Monoclinic HfWO4 from first principles

This crystal was derived from HfO2 (P21/c) by replacing 50% of the Hf by W in an ordered pattern.

Method
We optimised the atoms and lattice with plane-wave PBE in our DFT code, keeping the symmetry. For comparison we relaxed it with the machine-learned potential SevenNet-0.

Computing times, on virtual CPUs of a shared Intel Xeon (Granite Rapids) server
Method | k-points | One run
PBE (our DFT code) | 6×6×6 | 3.1 min on 1 CPU
r2SCAN (VASP) | 6×6×6 | not given
SevenNet-0 | n/a | under 1 s on 1 CPU
One run is the wall time to compute the 12-atom cell from scratch, at fixed geometry with those k-points, plus any analysis of its bands, orbitals and charges, which differs between methods.

The density of states is a broadened average over interpolated bands, and can be 20% or more from the value at the Fermi level itself.

Structure
The crystal is monoclinic, Pc (No. 7), with a = 5.069 Å, b = 5.071 Å, c = 5.341 Å, β = 102.2°. Its sites are O 2a (0.443, 0.503, 0.488), 2a (0.573, 0.001, 0.017), 2a (0.055, 0.075, 0.351), 2a (0.921, 0.572, 0.136); Hf 2a (0.287, 0.197, 0.709); W 2a (0.721, 0.297, 0.298).

Properties
Property | Method and value
Formation energy (eV/atom) | PBE gives −2.460
Volume per atom (Å³) | PBE gives 11.18, SevenNet-0 gives 11.77
Bulk modulus (GPa) | SevenNet-0 gives 153
Density of states within 0.4 eV of E_F (states/eV per atom) | PBE gives 0.36

It has no band gap in PBE, and the states at the Fermi level are mainly W d.

Stability
At 0 K, SevenNet-0 finds no imaginary vibration at the zone centre.